Relaxed structures: WSe2

In WSe2, one Se atom in 16 was replaced by Si or Sb. All runs used one cell of 24 atoms, in which the atoms and the lattice relaxed.

Si substituting for Se in WSe2 (P63/mmc), 1 in 16, relaxed in r2SCAN+rVV10:
{"group": "P3m1", "cell": {"a": 6.644, "c": 12.971}, "sites": [["Se", "1a", 0, 0, 0.8696], ["Se", "1c", "2/3", "1/3", 0.124], ["Se", "1c", "2/3", "1/3", 0.3792], ["Se", "3d", 0.1657, 0.3314, 0.3791], ["Se", "3d", 0.167, 0.334, 0.1235], ["Se", "3d", 0.5008, 0.0015, 0.6176], ["Se", "3d", 0.5023, 0.0046, 0.8765], ["Si", "1a", 0, 0, 0.6444], ["W", "1a", 0, 0, 0.2506], ["W", "1c", "2/3", "1/3", 0.7456], ["W", "3d", 0, 0.5, 0.2518], ["W", "3d", 0.1734, 0.3469, 0.7471]]}

Si substituting for Se in WSe2 (P63/mmc), 1 in 16, relaxed in rVV10:
{"group": "P3m1", "cell": {"a": 6.749, "c": 13.035}, "sites": [["Se", "1a", 0, 0, 0.8718], ["Se", "1c", "2/3", "1/3", 0.1216], ["Se", "1c", "2/3", "1/3", 0.3802], ["Se", "3d", 0.1657, 0.3315, 0.3802], ["Se", "3d", 0.167, 0.3339, 0.121], ["Se", "3d", 0.5007, 0.0015, 0.6163], ["Se", "3d", 0.5023, 0.0047, 0.8789], ["Si", "1a", 0, 0, 0.6449], ["W", "1a", 0, 0, 0.2499], ["W", "1c", "2/3", "1/3", 0.7461], ["W", "3d", 0.0001, 0.5, 0.2511], ["W", "3d", 0.1737, 0.3475, 0.7477]]}

Sb substituting for Se in WSe2 (P63/mmc), 1 in 16, relaxed in r2SCAN+rVV10:
{"group": "P3m1", "cell": {"a": 6.62, "c": 13.26}, "sites": [["Sb", "1a", 0, 0, 0.6039], ["Se", "1a", 0, 0, 0.8804], ["Se", "1c", "2/3", "1/3", 0.1219], ["Se", "1c", "2/3", "1/3", 0.3732], ["Se", "3d", 0.0001, 0.5, 0.6296], ["Se", "3d", 0.1665, 0.3329, 0.1222], ["Se", "3d", 0.1672, 0.3345, 0.3728], ["Se", "3d", 0.5002, 0.0005, 0.8794], ["W", "1a", 0, 0, 0.248], ["W", "1c", "2/3", "1/3", 0.7544], ["W", "3d", 0.1644, 0.3287, 0.7548], ["W", "3d", 0.5002, 0.0004, 0.2473]]}

Sb substituting for Se in WSe2 (P63/mmc), 1 in 16, relaxed in rVV10:
{"group": "P3m1", "cell": {"a": 6.722, "c": 13.316}, "sites": [["Sb", "1a", 0, 0, 0.6015], ["Se", "1a", 0, 0, 0.8825], ["Se", "1c", "2/3", "1/3", 0.12], ["Se", "1c", "2/3", "1/3", 0.3749], ["Se", "3d", 0.0001, 0.5, 0.6279], ["Se", "3d", 0.1664, 0.3329, 0.1203], ["Se", "3d", 0.1674, 0.3347, 0.3745], ["Se", "3d", 0.5002, 0.0003, 0.8813], ["W", "1a", 0, 0, 0.248], ["W", "1c", "2/3", "1/3", 0.7545], ["W", "3d", 0.1642, 0.3284, 0.7549], ["W", "3d", 0.5002, 0.0005, 0.2472]]}
